Magnetic moments of Ho2MnNiO6 (P21/c)

The starting structure is Materials Project mp-1212340.

Method
VASP relaxed the atoms and the lattice in PBE+U, with PBE PAW potentials (O, Mn_pv, Ni_pv, Ho_3), a 520 eV cutoff, Gaussian smearing of 0.05 eV, U = 3.9 eV on Mn d, U = 6.2 eV on Ni d and 5×4×3 k-points along the computed cell's own vectors. r2SCAN was run once at that geometry, with no U, from the same starting spins. The spins are collinear and spin–orbit coupling is left out, so no moment has an orbital part. An atom's moment is the part within a sphere round it, so the atoms' moments needn't add up to the cell's. In a test, such moments on V to Ni lay typically 0.2 to 0.4 μB from measured ordered moments. In a test, a search of spin orders like the one below ended with antiparallel spins for three in four known antiferromagnets, and with parallel ones for seven in eight ferromagnets.

Computing times, on virtual CPUs of a shared Intel Xeon server
Method | k-points | Work | Runs | Total CPU time
PBE+U (VASP) | 5×4×3 | 1 cell of 20 atoms, relaxed | 8 | 3.5 h
r2SCAN (VASP) | 5×4×3 | 1 cell of 20 atoms, fixed geometry | 1 | 43 min
A total includes any relaxation, mostly from another method's geometry, and further runs for band edges, spin states, other properties or references, whose cells and meshes can differ.

The 4f electrons of Ho are frozen in the core, as in Ho³⁺, so no computed moment includes theirs. By Hund's rules the free ion has 10 μB, from spin and orbit together, and a crystal's field can lower that. The PBE+U formation energy is against the pure elements, each relaxed by the same method but with no U on Mn or Ni. It includes the fitted corrections of Wang et al. (2021) that the Materials Project uses: −0.687 eV for each O, −1.668 eV for each Mn and −2.541 eV for each Ni. In a test on known compounds, such values lay typically 0.05 eV per atom from measured enthalpies, and over 0.18 in one case of ten. It doesn't show whether the crystal is stable against other compounds.

Structure
The crystal is monoclinic, P21/c (No. 14), with a = 5.247 Å, b = 5.580 Å, c = 9.159 Å, β = 124.5°. These and the sites are of the conventional cell, and the computed one has 20 atoms.

Element | Site | Position | Spin moment in PBE+U, without the 4f electrons of Ho (μB) | Spin moment in r2SCAN, without the 4f electrons of Ho (μB)
O | 4e | 0.1298, 0.9609, 0.2419 | 0.00 | 0.05
O | 4e | 0.2416, 0.2935, 0.0596 | 0.00 | 0.05
O | 4e | 0.3530, 0.8132, 0.0540 | 0.00 | 0.05
Mn | 2a | 0, 0, 0 | 3.17 | 2.98
Ni | 2d | 1/2, 0, 1/2 | 1.74 | 1.61
Ho | 4e | 0.7282, 0.0723, 0.2485 | 0.02 | 0.01

Results
Property | Method and value
Net spin moment of the 20-atom cell, without the 4f electrons of Ho | PBE+U gives 10.00 μB, r2SCAN gives 10.00 μB
Formation energy | PBE+U gives −2.877 eV/atom
Volume | PBE+U gives 11.05 Å³ per atom

In PBE+U the state given has parallel spins, and a gap at the computed k-points. Its spins started with sizes of 5 μB on Mn and 1 μB on Ni. The crystal was first relaxed from a start with parallel spins, and two other patterns of signs were then tried at that geometry. The first state is the one given. The nearest other had antiparallel spins that cancel, and lay 16 meV per atom of Mn or Ni above it. An order that wasn't tried may lie lower. The relaxation kept the symmetry of the atoms and their starting spins. Any distortions of under 0.02 Å were then averaged out.